Relaxed structures: MgSeO4

Films of MgSeO4 with (100) faces were cut to different thicknesses. Each has the bulk's composition, and bare surfaces. Indices refer to the conventional cell of the ordered crystal (I-4). The in-plane lattice was held at the bulk's, and all atoms relaxed.

MgSeO4 (I-4), relaxed in PBEsol (Quantum ESPRESSO):
{"group": "I-4", "cell": {"a": 5.391, "c": 7.696}, "sites": [["Mg", "2a", 0, 0, 0], ["O", "8g", 0.1297, 0.2827, 0.8704], ["Se", "2d", 0, 0.5, 0.75]]}

The (100) surface of MgSeO4 (I-4), 5.4 Å film, relaxed in PBEsol (Quantum ESPRESSO):
12
Lattice="5.3907 0 0 0 7.6959 0 0 0 18.0382" pbc="T T F"
O 4.644 0.816 6.777
O 0.412 3.333 7.299
Se 4.952 1.998 7.824
Mg 1.88 3.334 8.637
O 3.617 2.524 8.653
O 0.701 1.463 9.01
O 1.995 5.311 9.028
O 4.469 6.372 9.386
Mg 0.815 7.182 9.401
Se 3.134 5.846 10.214
O 2.284 7.181 10.739
O 3.442 4.664 11.261

The (100) surface of MgSeO4 (I-4), 5.4 Å film, relaxed in LDA (our DFT code):
12
Lattice="5.3283 0 0 0 7.4766 0 0 0 18.0382" pbc="T T F"
O 4.552 0.773 6.797
O 0.365 3.277 7.326
Se 4.859 1.943 7.835
O 3.544 2.445 8.68
Mg 1.82 3.224 8.65
O 0.688 1.422 8.994
O 1.976 5.16 9.044
O 4.449 6.183 9.359
Mg 0.844 6.962 9.388
Se 3.133 5.681 10.203
O 2.299 7.015 10.713
O 3.441 4.511 11.242

The (100) surface of MgSeO4 (I-4), 5.4 Å film, relaxed in r2SCAN (our DFT code):
12
Lattice="5.3674 0 0 0 7.7104 0 0 0 18.0382" pbc="T T F"
O 4.644 0.823 6.803
O 0.393 3.335 7.333
Se 4.923 2.001 7.843
O 3.577 2.509 8.637
Mg 1.863 3.352 8.659
O 0.674 1.473 9.03
O 2.01 5.329 9.009
O 4.474 6.364 9.401
Mg 0.82 7.207 9.379
Se 3.128 5.857 10.195
O 2.291 7.19 10.706
O 3.408 4.678 11.235

The (100) surface of MgSeO4 (I-4), 8.1 Å film, relaxed in PBEsol (Quantum ESPRESSO):
18
Lattice="5.3907 0 0 0 7.6959 0 0 0 20.7335" pbc="T T F"
O 3.765 1.397 7.026
O 0.205 3.385 7.835
Se 4.65 2.076 8.173
O 0.466 1.142 8.953
Mg 1.68 2.91 9.185
O 1.871 4.893 9.267
O 3.619 2.514 9.467
O 3.789 6.77 9.592
Se 2.695 5.8 10.367
Mg 0 7.523 10.367
O 1.602 6.77 11.141
O 1.772 2.514 11.266
Mg 3.71 2.91 11.549
O 3.52 4.893 11.467
O 4.925 1.142 11.78
Se 0.74 2.076 12.561
O 5.185 3.385 12.898
O 1.626 1.397 13.708

The (100) surface of MgSeO4 (I-4), 8.1 Å film, relaxed in LDA (our DFT code):
18
Lattice="5.3283 0 0 0 7.4766 0 0 0 20.7335" pbc="T T F"
O 3.698 1.326 7.075
O 0.208 3.297 7.859
Se 4.592 2.006 8.198
O 0.466 1.086 8.976
Mg 1.659 2.809 9.201
O 1.794 4.769 9.312
O 3.578 2.453 9.484
O 3.723 6.627 9.562
Se 2.664 5.664 10.367
Mg 0 7.271 10.367
O 1.75 2.453 11.249
O 1.606 6.627 11.171
O 3.535 4.769 11.422
Mg 3.67 2.809 11.533
O 4.862 1.086 11.758
Se 0.737 2.006 12.535
O 5.12 3.297 12.875
O 1.63 1.326 13.658

The (100) surface of MgSeO4 (I-4), 8.1 Å film, relaxed in r2SCAN (our DFT code):
18
Lattice="5.3674 0 0 0 7.7104 0 0 0 20.7335" pbc="T T F"
O 3.743 1.406 7.054
O 0.2 3.379 7.846
Se 4.631 2.081 8.186
O 0.458 1.15 8.957
Mg 1.68 2.922 9.184
O 1.884 4.897 9.271
O 3.614 2.521 9.472
O 3.777 6.771 9.615
Se 2.684 5.807 10.367
Mg 0 7.55 10.367
O 1.59 6.771 11.119
O 1.754 2.521 11.261
Mg 3.688 2.922 11.55
O 3.484 4.897 11.463
O 4.91 1.15 11.776
Se 0.737 2.081 12.548
O 5.167 3.379 12.887
O 1.624 1.406 13.68

The (100) surface of MgSeO4 (I-4), 10.8 Å film, relaxed in PBEsol (Quantum ESPRESSO):
24
Lattice="5.3907 0 0 0 7.6959 0 0 0 23.4288" pbc="T T F"
O 4.576 0.675 6.718
O 0.378 3.185 7.095
Se 4.883 1.907 7.692
O 3.558 2.477 8.51
Mg 1.791 3.172 8.491
O 0.575 1.508 8.996
O 1.924 4.984 9.209
O 3.964 6.691 9.673
Mg 0.055 0.12 10.311
Se 2.724 5.852 10.36
O 1.63 6.896 11.039
O 3.346 4.861 11.523
O 4.74 1.013 11.906
O 1.065 3.048 12.39
Se 5.362 2.004 13.069
Mg 2.641 3.968 13.118
O 4.122 2.843 13.755
O 0.771 1.136 14.22
O 2.12 5.356 14.433
O 4.528 6.325 14.919
Mg 0.904 7.02 14.937
Se 3.203 5.755 15.737
O 2.317 7.033 16.334
O 3.51 4.523 16.711

The (100) surface of MgSeO4 (I-4), 10.8 Å film, relaxed in LDA (our DFT code):
24
Lattice="5.3283 0 0 0 7.4766 0 0 0 23.4288" pbc="T T F"
O 4.477 0.593 6.838
O 0.358 3.085 7.147
Se 4.8 1.838 7.768
Mg 1.744 3.091 8.541
O 3.5 2.437 8.578
O 0.56 1.469 9.059
O 1.861 4.877 9.247
O 3.936 6.516 9.686
Mg 0.076 0.104 10.358
Se 2.708 5.696 10.382
O 1.653 6.735 11.099
O 3.334 4.679 11.5
O 4.659 0.941 11.929
O 1.011 2.997 12.329
Se 5.285 1.958 13.047
Mg 2.588 3.842 13.071
O 4.056 2.778 13.743
O 0.803 1.138 14.182
O 2.105 5.207 14.369
O 4.493 6.176 14.85
Mg 0.92 6.829 14.888
Se 3.193 5.577 15.661
O 2.306 6.824 16.281
O 3.516 4.332 16.591

The (100) surface of MgSeO4 (I-4), 10.8 Å film, relaxed in r2SCAN (our DFT code):
24
Lattice="5.3674 0 0 0 7.7104 0 0 0 23.4288" pbc="T T F"
O 4.604 0.669 6.742
O 0.368 3.184 7.122
Se 4.869 1.904 7.705
O 3.525 2.449 8.482
Mg 1.783 3.184 8.508
O 0.56 1.526 9.017
O 1.942 4.983 9.233
O 3.942 6.711 9.695
Mg 0.052 0.13 10.316
Se 2.716 5.869 10.369
O 1.615 6.9 11.026
O 3.33 4.898 11.534
O 4.721 1.042 11.894
O 1.068 3.045 12.403
Se 5.335 2.014 13.06
Mg 2.632 3.985 13.112
O 4.109 2.856 13.733
O 0.742 1.127 14.196
O 2.124 5.381 14.412
O 4.526 6.304 14.946
Mg 0.901 7.04 14.921
Se 3.182 5.76 15.724
O 2.315 7.039 16.307
O 3.447 4.524 16.687

The (100) surface of MgSeO4 (I-4), 13.5 Å film, relaxed in PBEsol (Quantum ESPRESSO):
30
Lattice="5.3907 0 0 0 7.6959 0 0 0 26.124" pbc="T T F"
O 4.588 0.668 6.693
O 0.382 3.18 7.081
Se 4.888 1.898 7.672
O 3.559 2.461 8.488
Mg 1.795 3.158 8.478
O 0.576 1.501 8.98
O 1.936 4.953 9.228
O 3.995 6.656 9.643
Mg 0.054 0.117 10.3
Se 2.739 5.857 10.348
O 1.659 6.93 10.988
O 3.354 4.902 11.546
O 4.698 1.007 11.887
O 1.172 2.867 12.365
Se 0 1.93 13.062
Mg 2.695 3.881 13.062
O 4.218 2.867 13.759
O 0.693 1.007 14.237
O 2.036 4.902 14.578
O 3.731 6.93 15.136
Mg 5.337 0.117 15.824
Se 2.651 5.857 15.776
O 1.396 6.656 16.481
O 3.455 4.953 16.896
O 4.815 1.501 17.144
O 1.832 2.461 17.636
Mg 3.596 3.158 17.646
Se 0.503 1.898 18.452
O 5.008 3.18 19.043
O 0.802 0.668 19.432

The (100) surface of MgSeO4 (I-4), 13.5 Å film, relaxed in LDA (our DFT code):
30
Lattice="5.3283 0 0 0 7.4766 0 0 0 26.124" pbc="T T F"
O 4.511 0.592 6.803
O 0.38 3.088 7.135
Se 4.821 1.834 7.742
O 3.513 2.421 8.547
Mg 1.76 3.078 8.536
O 0.57 1.462 9.041
O 1.879 4.831 9.311
O 3.973 6.472 9.673
Mg 0.078 0.107 10.347
Se 2.727 5.706 10.4
O 1.687 6.79 11.055
O 3.345 4.746 11.575
O 4.621 0.945 11.906
O 1.153 2.786 12.351
Se 0 1.859 13.062
Mg 2.664 3.75 13.062
O 4.175 2.786 13.774
O 0.708 0.945 14.218
O 1.983 4.746 14.549
O 3.641 6.79 15.069
Se 2.601 5.706 15.724
Mg 5.251 0.107 15.777
O 1.355 6.472 16.451
O 3.45 4.831 16.813
O 4.759 1.462 17.083
O 1.815 2.421 17.577
Mg 3.568 3.078 17.588
Se 0.507 1.834 18.382
O 4.948 3.088 18.989
O 0.817 0.592 19.321

The (100) surface of MgSeO4 (I-4), 13.5 Å film, relaxed in r2SCAN (our DFT code):
30
Lattice="5.3674 0 0 0 7.7104 0 0 0 26.124" pbc="T T F"
O 4.617 0.658 6.728
O 0.358 3.18 7.121
Se 4.865 1.892 7.696
O 3.512 2.421 8.467
Mg 1.777 3.17 8.503
O 0.55 1.522 9.014
O 1.955 4.95 9.258
O 3.973 6.676 9.674
Mg 0.049 0.125 10.316
Se 2.73 5.872 10.364
O 1.643 6.932 10.981
O 3.334 4.935 11.565
O 4.686 1.024 11.895
O 1.166 2.877 12.379
Se 0 1.944 13.062
Mg 2.684 3.896 13.062
O 4.201 2.877 13.745
O 0.682 1.024 14.229
O 2.033 4.935 14.559
O 3.725 6.932 15.143
Mg 5.318 0.125 15.808
Se 2.638 5.872 15.76
O 1.395 6.676 16.45
O 3.412 4.95 16.866
O 4.818 1.522 17.11
Mg 3.591 3.17 17.621
O 1.855 2.421 17.657
Se 0.503 1.892 18.428
O 5.009 3.18 19.004
O 0.75 0.658 19.396
